Relaxed structures: TlPbI3

One point defect at a time was put into TlPbI3: Pb-on-I antisite (site 1 of 2); I vacancy (site 2 of 2). The perfect cell has 30 atoms. Its lattice was held, and the atoms relaxed.

TlPbI3 (Cmcm), relaxed in PBEsol (Quantum ESPRESSO):
{"group": "Cmcm", "cell": {"a": 4.564, "b": 14.841, "c": 11.653}, "sites": [["I", "4c", 0, 0.0846, 0.25], ["I", "8f", 0, 0.3556, 0.0586], ["Pb", "4a", 0, 0, 0], ["Tl", "4c", 0, 0.2456, 0.75]]}

A neutral I vacancy (site 2 of 2) in TlPbI3 (Cmcm), 30-atom cell, spin-polarized, relaxed in r2SCAN (VASP):
29
Lattice="6.9925 7.616 0 -6.9925 7.616 0 0 0 11.9026" pbc="T T T"
Pb -6.946 7.648 0.022
Pb -2.377 7.648 0.022
Pb 2.331 7.67 0.003
I -0.007 5.509 0.68
I 4.669 5.509 0.68
I -4.662 5.496 0.768
I 0.136 1.262 3.017
Tl -2.248 3.766 2.983
Tl 2.331 4.065 2.952
I -2.467 8.877 3.017
I 2.331 8.851 2.99
Tl -0.082 11.382 2.983
I -4.662 5.278 5.267
I 0.013 5.405 5.325
I 4.649 5.405 5.325
Pb 2.331 7.551 5.959
Pb -6.633 7.65 5.997
Pb -2.69 7.65 5.997
I -0.1 9.651 6.652
I 4.762 9.651 6.652
Tl -0.117 3.899 8.832
Tl 2.331 11.254 8.82
Tl -2.214 11.515 8.832
I -2.417 6.35 8.94
I 2.331 6.398 8.949
I 0.086 13.966 8.94
I -4.662 9.747 11.018
I -0.023 9.803 11.213
I 4.684 9.803 11.213

A neutral I vacancy (site 2 of 2) in TlPbI3 (Cmcm), 30-atom cell, spin-polarized, relaxed in PBEsol (Quantum ESPRESSO):
29
Lattice="6.8457 7.4206 0 -6.8457 7.4206 0 0 0 11.6528" pbc="T T T"
Pb 0.027 0.033 0.029
Pb -2.309 7.454 0.029
I -4.564 5.301 0.734
I 0.006 5.316 0.698
I 4.558 5.316 0.698
Tl -2.248 3.715 2.899
I 2.282 8.627 2.918
Tl -0.034 11.136 2.899
I 0.152 1.305 2.96
Tl 2.282 3.983 2.984
I -2.434 8.726 2.96
I -4.564 5.176 5.16
I -0.12 5.272 5.223
I 4.684 5.272 5.223
Pb 2.282 7.329 5.827
Pb -6.59 7.482 5.879
Pb -2.538 7.482 5.879
I -0.016 9.444 6.495
I 4.58 9.444 6.495
Tl -0.09 3.681 8.607
Tl -2.192 11.102 8.607
Tl 2.282 11.006 8.66
I 2.282 6.127 8.75
I -2.309 6.158 8.762
I 0.027 13.578 8.762
I -4.564 9.525 10.781
I -0.022 9.595 10.958
I 4.586 9.595 10.958
Pb 2.282 7.45 11.637
